In2AlAs3 (C2)

The starting structure is that of InAs (F-43m), with 1/3 of the In replaced by Al in one ordered arrangement.

The geometry is from r2SCAN (our DFT code, 500 eV cutoff) under symmetry constraints. Values from PBEsol (our DFT code) and the machine-learned potential PET-OMAD-S follow a separate relaxation.

Computing times, on virtual CPUs of a shared AMD EPYC server
Method | k-points | One run
r2SCAN (our DFT code) | 5×5×4 | 1.9 min on 2 CPUs
r2SCAN (VASP) | 5×5×4 | not given
PBEsol (our DFT code) | 5×5×4 | 2.1 min on 1 CPU
LAK (VASP) | 5×5×4 | not given
HSE06 (VASP) | 2×2×2 | not given
PET-OMAD-S | n/a | under 1 s on 1 CPU
One run is the wall time to compute the 12-atom cell from scratch, at fixed geometry with those k-points, plus any analysis of its bands, orbitals and charges, which differs between methods. Semilocal runs correct the energies, forces and stresses of HSE06 (VASP) for a coarse k-mesh, and a single run's time leaves them out.

The hardness isn't simulated, but is estimated as 0.151 times the shear modulus, by Teter's empirical rule. In tests on known covalent crystals, that was typically within 20% of the measured hardness, and at times 50% off. It leaves out the hardening of real samples by alloying, dopants and other defects.

Formation energy (eV/atom): r2SCAN gives −0.465, PBEsol gives −0.269, PET-OMAD-S gives −0.268
Bulk modulus (GPa): PBEsol gives 61, PET-OMAD-S gives 58
Vickers hardness estimate (GPa): PBEsol gives 4.6, PET-OMAD-S gives 4.1
Shear modulus (GPa): PBEsol gives 30, PET-OMAD-S gives 27

The tight-binding model GFN1-xTB has no result, as it failed a test of convergence.

At 0 K, PBEsol finds no imaginary vibration at the zone centre.

The crystal is monoclinic (C2). Its primitive cell in extended XYZ format, in Å:
12
Lattice="6.6613 -2.9783 -0.0022 6.6613 2.9783 -0.0022 -2.6672 0 7.9943" pbc="T T T"
Al 1.35 -0.494 2.705
Al 9.306 -0.494 5.285
As 8.671 0.894 7.23
As 1.984 0.894 0.759
As 6.096 1.075 2.04
As 9.879 1.009 3.392
As 0.777 1.009 4.598
As 4.56 1.075 5.95
In 6.661 -0.501 -0.002
In 10.645 -0.497 1.362
In 5.328 -0.495 3.995
In 0.011 -0.497 6.627